CdN2 (I4/mmm)

This crystal was derived from CaN2 (I4/mmm) by replacing Ca by Sr, then replacing Sr by Cd.

PBEsol: plane-wave DFT (VASP), gave the structure
PET-MAD-S 1.6: machine-learned potential, relaxed for itself
r2SCAN: meta-GGA DFT (VASP), relaxed for itself

Computing times, on virtual CPUs of a shared server
Method | k-points | One run
PBEsol (VASP) | 16×16×16 | 3.5 min on 2 CPUs
r2SCAN (VASP) | 16×16×16 | 3.3 min on 8 CPUs
PET-MAD-S 1.6 | n/a | under 1 s on 1 CPU
One run is the wall time to compute the 3-atom cell from scratch, at fixed geometry with those k-points, plus any analysis of its bands, orbitals and charges, which differs between methods.

A machine-learned potential finds that this structure, once disturbed, distorts and gains at least 82 meV per atom.

The crystal is tetragonal (I4/mmm). Its primitive cell in fractional coordinates:
a, b, c = 6.327, 6.327, 6.327 Å; α, β, γ = 122.37°, 122.37°, 85.94°
N 0.56 0.56 0
N 0.44 0.44 0
Cd 0 0 0

Band gap (eV): PBEsol gives 3.21, r2SCAN gives 3.45
Formation energy (eV/atom): PBEsol gives 0.389, PET-MAD-S 1.6 gives 0.283
Volume per atom (Å³): PBEsol gives 57.40, PET-MAD-S 1.6 gives 48.51, r2SCAN gives 53.14
Harmonic-mean electron mass (m_e): PBEsol gives 2.544
Highest TO phonon at Γ (cm⁻¹): PBEsol gives 2440, PET-MAD-S 1.6 gives 2450, r2SCAN gives 2496

In PBEsol the gap is indirect; the valence edge is mainly Cd s; the conduction edge is mainly N p. In Quantum ESPRESSO, PBEsol gives a volume per atom of 64.65 Å³. Local-orbital LDA in the program SIESTA disagrees on the volume per atom, giving 32.31 Å³.

At 0 K, PBEsol finds it unstable, with imaginary vibration at the zone centre (down to 61i cm⁻¹). In PBEsol it is unstable against its elements.